Relaxed structures: ZrTiCu2

Biaxial strain was applied to ZrTiCu2 in the (100) plane. Positive strain is tensile. Indices refer to the conventional cell of the ordered crystal (Amm2). The atoms and the rest of the lattice relaxed, so that the only stress is the imposed one.

ZrTiCu2 (Amm2), -1.6% biaxial strain in the (100) plane, relaxed in PBEsol (GPAW):
{"group": "Amm2", "cell": {"a": 4.102, "b": 2.974, "c": 10.046}, "sites": [["Cu", "2a", 0, 0, 0.0748], ["Cu", "2b", 0.5, 0, 0.9325], ["Ti", "2b", 0.5, 0, 0.6509], ["Zr", "2a", 0, 0, 0.3418]]}

ZrTiCu2 (Amm2), -0.8% biaxial strain in the (100) plane, relaxed in PBEsol (GPAW):
{"group": "Amm2", "cell": {"a": 4.068, "b": 2.998, "c": 10.128}, "sites": [["Cu", "2a", 0, 0, 0.0743], ["Cu", "2b", 0.5, 0, 0.9333], ["Ti", "2b", 0.5, 0, 0.6513], ["Zr", "2a", 0, 0, 0.3412]]}

ZrTiCu2 (Amm2), +0.8% biaxial strain in the (100) plane, relaxed in PBEsol (GPAW):
{"group": "Amm2", "cell": {"a": 4.002, "b": 3.047, "c": 10.291}, "sites": [["Cu", "2a", 0, 0, 0.4264], ["Cu", "2b", 0.5, 0, 0.5655], ["Ti", "2b", 0.5, 0, 0.848], ["Zr", "2a", 0, 0, 0.1601]]}

ZrTiCu2 (Amm2), +1.6% biaxial strain in the (100) plane, relaxed in PBEsol (GPAW):
{"group": "Amm2", "cell": {"a": 3.968, "b": 3.071, "c": 10.373}, "sites": [["Cu", "2a", 0, 0, 0.0734], ["Cu", "2b", 0.5, 0, 0.935], ["Ti", "2b", 0.5, 0, 0.6525], ["Zr", "2a", 0, 0, 0.3391]]}

ZrTiCu2 (Amm2), +1.6% biaxial strain in the (100) plane, other dimensions held, relaxed in PBEsol (GPAW):
{"group": "Amm2", "cell": {"a": 4.034, "b": 3.071, "c": 10.373}, "sites": [["Cu", "2a", 0, 0, 0.0736], ["Cu", "2b", 0.5, 0, 0.9347], ["Ti", "2b", 0.5, 0, 0.6515], ["Zr", "2a", 0, 0, 0.3401]]}
